Hexagonal AgHgAlGaO4 from first principles

This crystal was derived from AgAuAl2O4 (P-6m2) by replacing Au by Hg, then making a 2 + 2 superlattice of Al and Ga (0001) planes (on the ordered crystal's own axes).

Structure relaxed by r2SCAN in the program VASP. Relaxed separately: the machine-learned potential SevenNet-l3i5.

Computing times, on virtual CPUs of a shared AMD EPYC server
Method | k-points | One run
r2SCAN (VASP) | 13×13×1 | 4.5 min on 4 CPUs
rMGGAC (VASP) | 13×13×1 | 4.6 min on 8 CPUs
rSCAN (VASP) | 13×13×1 | 35 min on 2 CPUs
SevenNet-l3i5 | n/a | 1.5 s on 1 CPU
One run is the wall time to compute the 16-atom cell from scratch, at fixed geometry with those k-points, plus any analysis of its bands, orbitals and charges, which differs between methods.

The density of states is a broadened average over interpolated bands, and can be 20% or more from the value at the Fermi level itself.

data_AgHgAlGaO4
_symmetry_space_group_name_H-M 'P-6m2'
_symmetry_Int_Tables_number 187
_cell_length_a 2.943
_cell_length_b 2.943
_cell_length_c 25.834
_cell_angle_alpha 90
_cell_angle_beta 90
_cell_angle_gamma 120
loop_
_atom_site_label
_atom_site_fract_x
_atom_site_fract_y
_atom_site_fract_z
O1 0 0 0.1724
O2 0 0 0.334
O3 0.6667 0.3333 0.0931
O4 0.6667 0.3333 0.4064
Ga1 0.3333 0.6667 0.132
Al1 0.3333 0.6667 0.371
Ag1 0 0 0.2531
Hg1 0.6667 0.3333 0
Hg2 0.6667 0.3333 0.5

At 0 K, SevenNet-l3i5 finds no imaginary vibration in a supercell of 64 atoms.

Property | r2SCAN | SevenNet-l3i5
Formation energy (eV/atom) | −1.748 | −1.536
Volume per atom (Å³) | 12.11 | 12.54
Bulk modulus (GPa) | n/a | 128
Density of states within 0.4 eV of E_F (states/eV per atom) | 0.28 | n/a

It has no band gap in r2SCAN, and the states at the Fermi level are mainly O p and Ag d.